Relaxed structures: Hf3ZrIn2C2

The Zr and Hf atoms of Hf3ZrIn2C2 were arranged in different patterns on the sites that they share. All patterns used one cell of 16 atoms with 8 of these sites, and the atoms and the lattice relaxed.

Hf3ZrIn2C2 (P3m1), relaxed in PBEsol (Quantum ESPRESSO):
{"group": "P3m1", "cell": {"a": 3.3, "c": 14.765}, "sites": [["C", "1c", "2/3", "1/3", 0.4168], ["C", "1c", "2/3", "1/3", 0.9202], ["Hf", "1a", 0, 0, 0.0009], ["Hf", "1a", 0, 0, 0.3348], ["Hf", "1b", "1/3", "2/3", 0.4987], ["In", "1a", 0, 0, 0.6661], ["In", "1b", "1/3", "2/3", 0.1681], ["Zr", "1b", "1/3", "2/3", 0.8352]]}

Hf3ZrIn2C2 (P-6m2), relaxed in PBEsol (Quantum ESPRESSO):
{"group": "P-6m2", "cell": {"a": 3.3, "c": 29.527}, "sites": [["C", "2h", "1/3", "2/3", 0.1274], ["C", "2h", "1/3", "2/3", 0.3757], ["Hf", "2g", 0, 0, 0.4166], ["Hf", "2i", "2/3", "1/3", 0.1677], ["Hf", "2i", "2/3", "1/3", 0.3347], ["In", "1e", "2/3", "1/3", 0], ["In", "1f", "2/3", "1/3", 0.5], ["In", "2g", 0, 0, 0.2513], ["Zr", "2g", 0, 0, 0.0848]]}

Hf3ZrIn2C2 (P-3m1), P-3m1 order with 17% unlike pairs, relaxed in PBEsol (Quantum ESPRESSO):
{"group": "P-3m1", "cell": {"a": 3.3, "c": 29.53}, "sites": [["C", "1a", 0, 0, 0], ["C", "1b", 0, 0, 0.5], ["C", "2c", 0, 0, 0.2518], ["Hf", "2d", "1/3", "2/3", 0.2921], ["Hf", "2d", "1/3", "2/3", 0.459], ["Hf", "2d", "1/3", "2/3", 0.959], ["In", "2d", "1/3", "2/3", 0.1247], ["In", "2d", "1/3", "2/3", 0.6243], ["Zr", "2d", "1/3", "2/3", 0.7907]]}

Hf3ZrIn2C2 (P-3m1), P-3m1 order with 0% unlike pairs, relaxed in r2SCAN (VASP):
{"group": "P-3m1", "cell": {"a": 3.322, "c": 29.702}, "sites": [["C", "1a", 0, 0, 0], ["C", "1b", 0, 0, 0.5], ["C", "2c", 0, 0, 0.2516], ["Hf", "2d", "1/3", "2/3", 0.2108], ["Hf", "2d", "1/3", "2/3", 0.5408], ["Hf", "2d", "1/3", "2/3", 0.7076], ["In", "2d", "1/3", "2/3", 0.3758], ["In", "2d", "1/3", "2/3", 0.8729], ["Zr", "2d", "1/3", "2/3", 0.042]]}

Hf3ZrIn2C2 (P-3m1), P-3m1 order with 0% unlike pairs, relaxed in PBEsol (Quantum ESPRESSO):
{"group": "P-3m1", "cell": {"a": 3.299, "c": 29.531}, "sites": [["C", "1a", 0, 0, 0], ["C", "1b", 0, 0, 0.5], ["C", "2c", 0, 0, 0.2513], ["Hf", "2d", "1/3", "2/3", 0.2103], ["Hf", "2d", "1/3", "2/3", 0.541], ["Hf", "2d", "1/3", "2/3", 0.7078], ["In", "2d", "1/3", "2/3", 0.3756], ["In", "2d", "1/3", "2/3", 0.8734], ["Zr", "2d", "1/3", "2/3", 0.0419]]}
